Relaxed structures: NiF2

In NiF2, every Ni atom was replaced by Mg, Mn, Fe or Zn. Each began in the structure of NiF2, and the atoms and the lattice relaxed within its symmetry.

ZnF2 (P42/mnm), held on the lattice of NiF2, relaxed in PBEsol (GPAW):
{"group": "P4_2/mnm", "cell": {"a": 4.637, "c": 3.043}, "sites": [["F", "4f", 0.1984, 0.8016, 0.5], ["Zn", "2a", 0, 0, 0]]}
